Relaxed structures: Ag2GaBSe4

In Ag2GaBSe4, a fraction x of the Se atoms was replaced by Te. Every composition used one cell of 8 atoms with 4 of these sites, and the atoms and the lattice relaxed.

Ag2GaBSe4 (I-4), relaxed in PBEsol+D3 (SIESTA):
{"group": "I-4", "cell": {"a": 5.839, "c": 9.995}, "sites": [["Ag", "2a", 0, 0, 0], ["Ag", "2d", 0, 0.5, 0.75], ["B", "2c", 0, 0.5, 0.25], ["Ga", "2b", 0, 0, 0.5], ["Se", "8g", 0.1987, 0.2785, 0.363]]}

Ag2GaBTeSe3 (P1), relaxed in r2SCAN (our DFT code):
8
Lattice="-2.9586 2.9197 5.1157 3.1441 -2.9741 5.2469 2.9428 2.9575 -5.1447" pbc="T T T"
Se 1.792 1.315 -1.368
Ga 2.928 2.96 0.033
Se 1.414 4.159 1.523
B 0.082 3.018 2.629
Ag 3.121 0.062 2.742
Se 1.142 1.638 3.773
Ag 3.19 2.607 5.072
Te 1.88 -1.217 6.504

Ag2GaBTeSe3 (P1), relaxed in PBEsol+D3 (SIESTA):
8
Lattice="-2.9472 2.8328 4.9694 3.1246 -2.9738 5.1418 2.9267 2.9515 -5.0457" pbc="T T T"
Se 1.663 1.297 -1.362
Ga 2.864 2.872 0.059
Se 1.449 4.156 1.557
B 0.053 2.98 2.528
Ag 3.173 0.201 2.726
Se 1.062 1.566 3.672
Ag 3.216 2.33 4.858
Te 1.952 -1.278 6.233

Ag2GaBTe2Se2 (C2), relaxed in r2SCAN (our DFT code):
{"group": "C2", "cell": {"a": 8.584, "b": 10.633, "c": 5.932, "beta": 133.26}, "sites": [["Ag", "2a", 0, 0.9805, 0], ["Ag", "2b", 0, 0.7613, 0.5], ["B", "2b", 0, 0.261, 0.5], ["Ga", "2a", 0, 0.4953, 0], ["Se", "4c", 0.1863, 0.3648, 0.9063], ["Te", "4c", 0.2224, 0.1362, 0.5096]]}

Ag2GaBTe2Se2 (C2), relaxed in PBEsol+D3 (SIESTA):
{"group": "C2", "cell": {"a": 8.502, "b": 10.482, "c": 5.85, "beta": 133.15}, "sites": [["Ag", "2a", 0, 0.9742, 0], ["Ag", "2b", 0, 0.7685, 0.5], ["B", "2b", 0, 0.2583, 0.5], ["Ga", "2a", 0, 0.4987, 0], ["Se", "4c", 0.1895, 0.3638, 0.9115], ["Te", "4c", 0.2212, 0.1363, 0.5004]]}

Ag2GaBTe3Se (P1), relaxed in PBEsol (our DFT code):
8
Lattice="-3.0439 3.0533 5.5719 3.0448 -2.9231 5.4982 3.049 2.9283 -5.4981" pbc="T T T"
Te 1.834 1.277 -1.422
Te 1.351 4.324 1.552
Ag 3.046 0.018 2.819
B 0.086 2.954 2.859
Se 1.264 1.689 3.987
Ga 0.046 0.176 5.501
Ag 2.882 3.025 5.478
Te 1.692 -1.165 7.049

Ag2GaBTe3Se (P1), relaxed in r2SCAN (our DFT code):
8
Lattice="-3.1045 3.1178 5.5384 3.1124 -2.9752 5.4637 3.1014 2.972 -5.4597" pbc="T T T"
Te 1.894 1.3 -1.399
Te 1.384 4.376 1.541
Ag 3.119 0.013 2.796
B 0.083 3.015 2.85
Se 1.249 1.721 3.968
Ga 0.047 0.179 5.466
Ag 2.933 3.075 5.453
Te 1.733 -1.15 6.996

Ag2GaBTe3Se (P1), relaxed in PBEsol+D3 (SIESTA):
8
Lattice="-3.0017 3.1183 5.3424 3.1255 -2.9181 5.3021 3.0199 2.9358 -5.2344" pbc="T T T"
Te 1.942 1.21 -1.15
Te 1.322 4.488 1.467
Ag 3.258 -0.219 2.739
B 0.16 3.021 2.754
Se 1.403 1.681 3.718
Ga 0.113 0.305 5.269
Ag 2.738 3.193 5.288
Te 1.701 -1.035 6.877

Ag2GaBTe4 (I-4), relaxed in r2SCAN (our DFT code):
{"group": "I-4", "cell": {"a": 6.224, "c": 11.34}, "sites": [["Ag", "2a", 0, 0, 0], ["Ag", "2d", 0, 0.5, 0.75], ["B", "2c", 0, 0.5, 0.25], ["Ga", "2b", 0, 0, 0.5], ["Te", "8g", 0.2075, 0.2769, 0.3643]]}

Ag2GaBTe4 (I-4), relaxed in PBEsol+D3 (SIESTA):
{"group": "I-4", "cell": {"a": 6.156, "c": 11.171}, "sites": [["Ag", "2a", 0, 0, 0], ["Ag", "2d", 0, 0.5, 0.75], ["B", "2c", 0, 0.5, 0.25], ["Ga", "2b", 0, 0, 0.5], ["Te", "8g", 0.2115, 0.2766, 0.3639]]}
